Monoclinic Pt2Ir2GeSi3 from first principles

This crystal was built from Pt2Ni2GeSi3 (Pm; itself made from PtSi by substitution) by replacing Ni by Ir.

Structure relaxed by PBEsol in the program VASP. Relaxed separately: the machine-learned potential MACE-MPA-0.

Computing times, on virtual CPUs of a shared server
Method | k-points | One run
PBEsol (VASP) | 7×11×7 | 2.8 min on 4 CPUs
LAK (VASP) | 7×11×7 | 5.3 min on 8 CPUs
MACE-MPA-0 | n/a | under 1 s on 1 CPU
One run is the wall time to compute the 8-atom cell from scratch, at fixed geometry with those k-points, plus any analysis of its bands, orbitals and charges, which differs between methods.

The density of states is a broadened average over interpolated bands, and can be 20% or more from the value at the Fermi level itself.

data_Pt2Ir2GeSi3
_symmetry_space_group_name_H-M 'Pm'
_symmetry_Int_Tables_number 6
_cell_length_a 5.456
_cell_length_b 3.571
_cell_length_c 6.07
_cell_angle_alpha 90
_cell_angle_beta 90.14
_cell_angle_gamma 90
loop_
_atom_site_label
_atom_site_fract_x
_atom_site_fract_y
_atom_site_fract_z
Si1 0.6783 0 0.0832
Si2 0.3161 0.5 0.9213
Si3 0.8206 0.5 0.5831
Ir1 0.5054 0.5 0.2973
Ir2 0.9972 0 0.8016
Ge1 0.1834 0 0.4187
Pt1 0.503 0 0.7066
Pt2 0.996 0.5 0.1883

At 0 K, MACE-MPA-0 finds no imaginary vibration in a supercell of 64 atoms.

Property | Method and value
Formation energy (eV/atom) | PBEsol gives −0.707, MACE-MPA-0 gives −0.644
Volume per atom (Å³) | PBEsol gives 14.78, MACE-MPA-0 gives 15.20
Bulk modulus (GPa) | MACE-MPA-0 gives 203
Density of states at E_F (states/eV per atom) | PBEsol gives 0.14

It has no band gap in PBEsol.